Relaxed structures: SrTiO3

In SrTiO3, one Ti atom in 8 was replaced by Mn, Pd or Pt. All runs used one cell of 40 atoms, in which the atoms and the lattice relaxed.

Mn substituting for Ti in SrTiO3 (Pm-3m), 1 in 8, spin-polarized, relaxed in r2SCAN (VASP):
{"group": "Pm-3m", "cell": {"a": 7.797}, "sites": [["Mn", "1a", 0, 0, 0], ["O", "6e", 0, 0, 0.2456], ["O", "6f", 0.2496, 0.5, 0.5], ["O", "12h", 0, 0.2494, 0.5], ["Sr", "8g", 0.2484, 0.2484, 0.2484], ["Ti", "1b", 0.5, 0.5, 0.5], ["Ti", "3c", 0, 0.5, 0.5], ["Ti", "3d", 0, 0, 0.5]]}

Mn substituting for Ti in SrTiO3 (Pm-3m), 1 in 8, spin-polarized, relaxed in PBEsol (Quantum ESPRESSO):
{"group": "Pm-3m", "cell": {"a": 7.754}, "sites": [["Mn", "1a", 0, 0, 0], ["O", "6e", 0, 0, 0.2454], ["O", "6f", 0.2496, 0.5, 0.5], ["O", "12h", 0, 0.2495, 0.5], ["Sr", "8g", 0.2484, 0.2484, 0.2484], ["Ti", "1b", 0.5, 0.5, 0.5], ["Ti", "3c", 0, 0.5, 0.5], ["Ti", "3d", 0, 0, 0.5]]}

Pd substituting for Ti in SrTiO3 (Pm-3m), 1 in 8, relaxed in r2SCAN (VASP):
{"group": "Pm-3m", "cell": {"a": 7.829}, "sites": [["O", "6e", 0, 0, 0.2526], ["O", "6f", 0.25, 0.5, 0.5], ["O", "12h", 0, 0.2501, 0.5], ["Pd", "1a", 0, 0, 0], ["Sr", "8g", 0.25, 0.25, 0.25], ["Ti", "1b", 0.5, 0.5, 0.5], ["Ti", "3c", 0, 0.5, 0.5], ["Ti", "3d", 0, 0, 0.5]]}

Pd substituting for Ti in SrTiO3 (Pm-3m), 1 in 8, relaxed in PBEsol (Quantum ESPRESSO):
{"group": "Pm-3m", "cell": {"a": 7.788}, "sites": [["O", "6e", 0, 0, 0.253], ["O", "6f", 0.2501, 0.5, 0.5], ["O", "12h", 0, 0.2502, 0.5], ["Pd", "1a", 0, 0, 0], ["Sr", "8g", 0.2504, 0.2504, 0.2504], ["Ti", "1b", 0.5, 0.5, 0.5], ["Ti", "3c", 0, 0.5, 0.5], ["Ti", "3d", 0, 0, 0.5]]}

Pt substituting for Ti in SrTiO3 (Pm-3m), 1 in 8, relaxed in r2SCAN (VASP):
{"group": "Pm-3m", "cell": {"a": 7.837}, "sites": [["O", "6e", 0, 0, 0.2538], ["O", "6f", 0.2503, 0.5, 0.5], ["O", "12h", 0, 0.2504, 0.5], ["Pt", "1a", 0, 0, 0], ["Sr", "8g", 0.2507, 0.2507, 0.2507], ["Ti", "1b", 0.5, 0.5, 0.5], ["Ti", "3c", 0, 0.5, 0.5], ["Ti", "3d", 0, 0, 0.5]]}

Pt substituting for Ti in SrTiO3 (Pm-3m), 1 in 8, relaxed in PBEsol (Quantum ESPRESSO):
{"group": "Pm-3m", "cell": {"a": 7.793}, "sites": [["O", "6e", 0, 0, 0.2534], ["O", "6f", 0.2503, 0.5, 0.5], ["O", "12h", 0, 0.2504, 0.5], ["Pt", "1a", 0, 0, 0], ["Sr", "8g", 0.2511, 0.2511, 0.2511], ["Ti", "1b", 0.5, 0.5, 0.5], ["Ti", "3c", 0, 0.5, 0.5], ["Ti", "3d", 0, 0, 0.5]]}
